Orthorhombic BaPb3SbSe2Br from first principles

This crystal was built from Ba4SbSe2Br (I4/mmm) by replacing 75% of the Ba by Pb in an ordered pattern.

The geometry is from r2SCAN (our DFT code, 500 eV cutoff) under symmetry constraints. Values from the hybrid HSE06 (our DFT code), PBEsol (our DFT code) and the machine-learned potential PET-OMAD-S follow a separate relaxation.

Computing times, on virtual CPUs of a shared AMD EPYC server
Method | k-points | One run
r2SCAN (our DFT code) | 7×7×7 | 2.6 min on 1 CPU
PBEsol (our DFT code) | 7×7×7 | 97 s on 1 CPU
r2SCAN+rVV10 (VASP) | 7×7×7 | not given
HSE06 (our DFT code) | 7×7×7 | 56 s on 16 CPUs
PET-OMAD-S | n/a | under 1 s on 1 CPU
One run is the wall time to compute the 8-atom cell from scratch, at fixed geometry with those k-points, plus any analysis of its bands, orbitals and charges, which differs between methods.

A machine-learned potential finds that this structure, once disturbed, distorts and gains at least 20 meV per atom. Spin-orbit coupling is left out of the properties listed below, though the crystal holds Pb and Sb. The formation energy's elemental references include the Br2 molecule.

Band gap (eV): r2SCAN gives 0.23, HSE06 gives 0.34, PBEsol gives 0.00
Formation energy (eV/atom): r2SCAN gives −0.907, HSE06 gives −0.822, PBEsol gives −0.738, PET-OMAD-S gives −0.730
Volume per atom (Å³): r2SCAN gives 33.94, HSE06 gives 33.83, PBEsol gives 32.48, PET-OMAD-S gives 32.48
Harmonic-mean electron mass (m_e): HSE06 gives 0.176
Harmonic-mean hole mass (m_e): HSE06 gives 0.16

At 0 K, r2SCAN finds it unstable, with imaginary vibration at the zone centre (down to 66i cm⁻¹).

The crystal is orthorhombic, Immm (No. 71), with a = 6.384 Å, b = 6.612 Å, c = 12.865 Å. Its sites are Se 4j (1/2, 0, 0.2422); Br 2c (0, 0, 1/2); Sb 2a (0, 0, 0); Pb 2b (1/2, 0, 0), 4i (0, 0, 0.2325); Ba 2d (0, 1/2, 0). Ba has 2 Br at 3.19, 2 Sb at 3.31 and 2 Se at 3.32 Å.